Relaxed structures: Na2ScO6I

Films of Na2ScO6I with (11-20) faces were cut to different thicknesses. Each has the bulk's composition, and bare surfaces. Indices refer to the conventional cell of the ordered crystal (R-3). The in-plane lattice was held at the bulk's, and all atoms relaxed.

Na2ScO6I (R-3), relaxed in r2SCAN:
{"group": "R-3", "cell": {"a": 5.48, "c": 13.436}, "sites": [["I", "3b", 0, 0, 0.5], ["Na", "6c", 0, 0, 0.2531], ["O", "18f", 0.0217, 0.439, 0.2466], ["Sc", "3a", 0, 0, 0]]}

Na2ScO6I (R-3), relaxed in PBEsol:
{"group": "R-3", "cell": {"a": 5.486, "c": 13.455}, "sites": [["I", "3b", 0, 0, 0.5], ["Na", "6c", 0, 0, 0.2526], ["O", "18f", 0.0199, 0.4384, 0.247], ["Sc", "3a", 0, 0, 0]]}

Na2ScO6I (R-3), relaxed in r2SCAN+D3(BJ):
{"group": "R-3", "cell": {"a": 5.461, "c": 13.377}, "sites": [["I", "3b", 0, 0, 0.5], ["Na", "6c", 0, 0, 0.2532], ["O", "18f", 0.0217, 0.5844, 0.2467], ["Sc", "3a", 0, 0, 0]]}

The (11-20) surface of Na2ScO6I (R-3), 5.5 Å film, relaxed in r2SCAN:
20
Lattice="7.7527 0.0015 0 -0.0056 5.4836 0 0 0 18.2568" pbc="T T F"
O 0.386 1.313 6.638
Na 6.078 0.089 6.829
O 4.252 4.359 6.79
Na 2.227 5.365 6.963
O 1.885 3.166 7.682
O 6.083 2.185 7.883
I 0.169 2.533 7.964
Sc 4.119 3.049 8.013
O 7.456 4.311 8.323
O 3.416 1.022 8.711
O 0.457 1.72 9.546
O 4.165 3.917 9.934
Sc 7.502 5.178 10.243
I 3.704 0.21 10.293
O 5.543 0.559 10.374
O 1.983 5.06 10.575
Na 1.64 2.862 11.294
Na 5.548 2.655 11.428
O 7.369 3.869 11.466
O 3.488 1.429 11.619

The (11-20) surface of Na2ScO6I (R-3), 5.5 Å film, relaxed in PBEsol:
20
Lattice="7.7616 0 0 -0.0066 5.4906 0 0 0 18.2568" pbc="T T F"
O 0.348 1.307 6.622
O 4.225 4.363 6.808
Na 6.044 0.094 6.861
Na 2.203 5.371 6.971
O 1.893 3.155 7.652
O 6.068 2.208 7.898
I 0.163 2.534 7.96
Sc 4.111 3.054 8.032
O 7.484 4.334 8.317
O 3.418 1.034 8.705
O 0.459 1.712 9.552
O 4.149 3.902 9.94
Sc 7.521 5.182 10.225
I 3.714 0.211 10.297
O 5.571 0.537 10.359
O 1.978 5.081 10.605
Na 1.668 2.865 11.286
Na 5.595 2.651 11.396
O 7.407 3.872 11.449
O 3.529 1.438 11.635

The (11-20) surface of Na2ScO6I (R-3), 5.5 Å film, relaxed in r2SCAN+D3(BJ):
20
Lattice="7.7236 0.0047 0 -0.0033 5.4614 0 0 0 18.2568" pbc="T T F"
O 0.396 1.311 6.635
Na 6.066 0.09 6.818
O 4.248 4.34 6.783
Na 2.231 5.348 6.953
O 1.886 3.164 7.685
O 6.064 2.166 7.887
I 0.175 2.523 7.967
Sc 4.109 3.037 8.014
O 7.422 4.3 8.322
O 3.395 1.018 8.707
O 0.466 1.715 9.55
O 4.159 3.899 9.934
Sc 7.471 5.162 10.243
I 3.685 0.21 10.29
O 5.52 0.572 10.369
O 1.971 5.03 10.571
Na 1.626 2.847 11.304
Na 5.518 2.648 11.439
O 7.333 3.86 11.474
O 3.464 1.422 11.622

The (11-20) surface of Na2ScO6I (R-3), 5.5 Å film, relaxed in HSE06:
20
Lattice="7.7463 -0.0065 0 -0.0112 5.483 0 0 0 18.2568" pbc="T T F"
O 0.382 1.325 6.634
Na 6.068 0.08 6.798
O 4.239 4.348 6.774
Na 2.225 5.361 6.945
O 1.861 3.155 7.692
O 6.077 2.186 7.847
I 0.156 2.527 7.961
Sc 4.111 3.057 8.004
O 7.438 4.277 8.334
O 3.44 1.028 8.727
O 0.427 1.71 9.53
O 4.165 3.938 9.923
I 3.712 0.211 10.296
Sc 7.491 5.158 10.253
O 5.537 0.546 10.41
O 1.995 5.066 10.565
Na 1.632 2.86 11.312
Na 5.546 2.652 11.459
O 7.364 3.867 11.483
O 3.486 1.414 11.622

The (11-20) surface of Na2ScO6I (R-3), 8.2 Å film, relaxed in r2SCAN:
30
Lattice="7.7527 0.0015 0 -0.0056 5.4836 0 0 0 20.9998" pbc="T T F"
O 4.117 4.521 6.667
O 0.08 1.227 6.776
Na 2.109 5.466 7.234
O 1.797 3.054 7.376
Na 5.808 0.115 7.619
Sc 3.933 3.054 7.664
I 0.096 2.619 7.92
O 5.995 2.54 7.982
O 7.731 4.357 8.593
O 3.516 1.046 8.994
O 0.423 1.786 9.497
O 3.864 3.913 9.491
O 5.749 0.249 10.184
Na 5.564 2.697 10.41
Sc 0 0 10.5
I 3.876 0.001 10.5
Na 2.183 2.788 10.589
O 1.998 5.236 10.816
O 3.883 1.572 11.509
O 7.324 3.699 11.503
O 4.231 4.439 12.006
O 0.016 1.128 12.407
O 1.752 2.945 13.017
I 7.651 2.866 13.08
Sc 3.814 2.431 13.336
Na 1.94 5.37 13.381
O 5.951 2.431 13.624
Na 5.638 0.019 13.766
O 7.667 4.258 14.224
O 3.63 0.964 14.333

The (11-20) surface of Na2ScO6I (R-3), 8.2 Å film, relaxed in PBEsol:
30
Lattice="7.7616 0 0 -0.0066 5.4906 0 0 0 20.9998" pbc="T T F"
O 4.11 4.498 6.672
O 0.089 1.212 6.763
Na 2.113 5.465 7.226
O 1.8 3.078 7.353
Na 5.811 0.1 7.595
Sc 3.931 3.04 7.684
I 0.094 2.617 7.911
O 5.987 2.524 7.961
O 7.723 4.361 8.603
O 3.533 1.049 8.977
O 0.422 1.778 9.502
O 3.869 3.9 9.495
O 5.766 0.245 10.193
Na 5.59 2.694 10.4
Sc 0 0 10.5
I 3.881 0 10.5
Na 2.165 2.797 10.6
O 1.989 5.246 10.806
O 3.886 1.59 11.505
O 7.333 3.712 11.498
O 4.222 4.442 12.023
O 0.032 1.13 12.397
O 1.768 2.966 13.039
I 7.661 2.874 13.088
Sc 3.824 2.451 13.316
Na 1.944 5.391 13.405
O 5.955 2.412 13.647
Na 5.642 0.026 13.774
O 7.666 4.278 14.236
O 3.645 0.993 14.328

The (11-20) surface of Na2ScO6I (R-3), 8.2 Å film, relaxed in r2SCAN+D3(BJ):
30
Lattice="7.7236 0.0047 0 -0.0033 5.4614 0 0 0 20.9998" pbc="T T F"
O 4.105 4.516 6.673
O 0.069 1.213 6.786
Na 2.098 5.449 7.254
O 1.792 3.038 7.357
Na 5.786 0.117 7.643
Sc 3.918 3.042 7.66
I 0.1 2.609 7.923
O 5.973 2.544 7.998
O -0.001 4.345 8.598
O 3.491 1.051 9.001
O 0.432 1.781 9.5
O 3.838 3.898 9.487
O 5.728 0.249 10.167
Na 5.541 2.692 10.405
Sc 0 0 10.5
I 3.862 0.002 10.5
Na 2.179 2.774 10.595
O 1.992 5.218 10.832
O 3.882 1.568 11.513
O 7.289 3.685 11.5
O 4.229 4.415 11.999
O 7.721 1.122 12.401
O 1.748 2.922 13.002
I 7.621 2.857 13.076
Sc 3.803 2.424 13.34
Na 1.934 5.349 13.357
O 5.928 2.428 13.643
Na 5.622 0.017 13.746
O 7.651 4.253 14.214
O 3.615 0.95 14.326

The (11-20) surface of Na2ScO6I (R-3), 8.2 Å film, relaxed in HSE06:
30
Lattice="7.7463 -0.0065 0 -0.0112 5.483 0 0 0 20.9998" pbc="T T F"
O 4.108 4.506 6.644
O 0.09 1.262 6.756
Na 2.113 5.474 7.172
O 1.788 3.053 7.412
Na 5.803 0.12 7.561
Sc 3.928 3.068 7.669
I 0.09 2.621 7.925
O 5.996 2.53 7.954
O 7.699 4.337 8.583
O 3.533 1.033 8.999
O 0.403 1.783 9.486
O 3.878 3.922 9.492
O 5.74 0.246 10.216
Na 5.551 2.688 10.419
Sc 0 0 10.5
I 3.873 -0.003 10.5
Na 2.185 2.788 10.581
O 1.995 5.231 10.784
O 3.857 1.555 11.508
O 7.332 3.693 11.514
O 4.202 4.444 12
O 0.036 1.14 12.417
O 1.739 2.947 13.046
I 7.645 2.855 13.075
Sc 3.807 2.409 13.331
Na 1.932 5.357 13.439
O 5.947 2.423 13.588
Na 5.622 0.003 13.828
O 7.645 4.214 14.244
O 3.627 0.97 14.355

The (11-20) surface of Na2ScO6I (R-3), 11.0 Å film, relaxed in r2SCAN:
40
Lattice="7.7527 0.0015 0 -0.0056 5.4836 0 0 0 23.7428" pbc="T T F"
O 0.101 1.245 6.688
O 4.119 4.513 6.717
Na 2.102 5.454 7.189
O 1.813 3.036 7.423
Na 5.858 0.101 7.54
Sc 3.946 3.046 7.725
I 0.092 2.585 7.896
O 5.989 2.468 7.957
O 7.685 4.319 8.568
O 3.524 1.055 8.988
O 0.391 1.724 9.451
O 3.909 3.887 9.576
O 5.728 0.226 10.236
I 3.871 0.027 10.483
Na 5.732 2.657 10.49
Sc 7.739 5.398 10.535
Na 2.089 2.753 10.601
O 2.029 5.239 10.783
O 3.884 1.569 11.563
O 7.424 3.731 11.673
O 4.197 4.497 12.07
O 7.742 1.175 12.179
O 1.839 2.987 12.959
Na 1.779 5.473 13.142
Sc 3.881 2.829 13.207
Na 5.895 0.087 13.252
I 0.002 2.716 13.26
O 5.899 2.518 13.507
O 7.712 4.34 14.167
O 3.483 1.019 14.292
O 0.349 1.687 14.754
O 3.935 3.908 15.175
I 3.782 0.158 15.847
O 5.638 0.276 15.786
Sc 7.675 5.181 16.018
Na 5.768 2.643 16.203
O 2.055 5.191 16.32
Na 1.766 2.772 16.553
O 7.502 3.715 17.025
O 3.772 1.498 17.054

The (11-20) surface of Na2ScO6I (R-3), 11.0 Å film, relaxed in PBEsol:
40
Lattice="7.7616 0 0 -0.0066 5.4906 0 0 0 23.7428" pbc="T T F"
O 0.11 1.234 6.677
O 4.115 4.502 6.72
Na 2.106 5.457 7.183
O 1.82 3.059 7.402
Na 5.864 0.092 7.512
Sc 3.948 3.043 7.738
O 5.983 2.46 7.936
I 0.092 2.585 7.89
O 7.681 4.327 8.575
O 3.537 1.067 8.975
O 0.391 1.719 9.459
O 3.916 3.879 9.574
O 5.744 0.225 10.243
I 3.876 0.028 10.48
Na 5.746 2.66 10.495
Sc 7.746 5.401 10.53
Na 2.081 2.762 10.609
O 2.019 5.243 10.771
O 3.883 1.578 11.571
O 7.441 3.741 11.667
O 4.191 4.495 12.076
O 7.756 1.168 12.172
O 1.852 2.993 12.972
Na 1.79 5.474 13.134
Na 5.893 0.085 13.247
Sc 3.886 2.835 13.213
I 0.002 2.717 13.262
O 5.895 2.52 13.5
O 7.717 4.356 14.169
O 3.486 1.026 14.284
O 0.34 1.679 14.768
O 3.951 3.909 15.168
O 5.656 0.285 15.807
I 3.786 0.161 15.853
Sc 7.684 5.193 16.005
Na 5.776 2.653 16.23
O 2.051 5.177 16.34
Na 1.765 2.779 16.56
O 7.518 3.734 17.022
O 3.768 1.512 17.066

The (11-20) surface of Na2ScO6I (R-3), 11.0 Å film, relaxed in r2SCAN+D3(BJ):
40
Lattice="7.7236 0.0047 0 -0.0033 5.4614 0 0 0 23.7428" pbc="T T F"
O 0.084 1.228 6.706
O 4.105 4.51 6.731
Na 2.087 5.437 7.215
O 1.808 3.017 7.406
Na 5.829 0.104 7.593
Sc 3.929 3.035 7.723
I 0.094 2.574 7.905
O 5.965 2.475 7.984
O 7.68 4.312 8.579
O 3.496 1.057 8.994
O 0.4 1.719 9.46
O 3.882 3.869 9.577
O 5.707 0.224 10.212
I 3.856 0.028 10.484
Na 5.709 2.652 10.491
Sc 7.712 5.378 10.537
Na 2.087 2.74 10.605
O 2.022 5.221 10.801
O 3.885 1.566 11.564
O 7.383 3.721 11.678
O 4.198 4.478 12.064
O 7.698 1.171 12.179
O 1.835 2.973 12.941
Na 1.77 5.454 13.137
Sc 3.868 2.821 13.206
Na 5.875 0.085 13.252
I 0.004 2.705 13.259
O 5.877 2.513 13.53
O 7.698 4.33 14.166
O 3.46 1.014 14.282
O 0.364 1.676 14.749
O 3.9 3.888 15.163
I 3.766 0.159 15.838
O 5.619 0.262 15.759
Sc 7.652 5.165 16.02
Na 5.755 2.634 16.15
O 2.049 5.178 16.337
Na 1.77 2.757 16.528
O 3.776 1.505 17.037
O 7.475 3.689 17.012
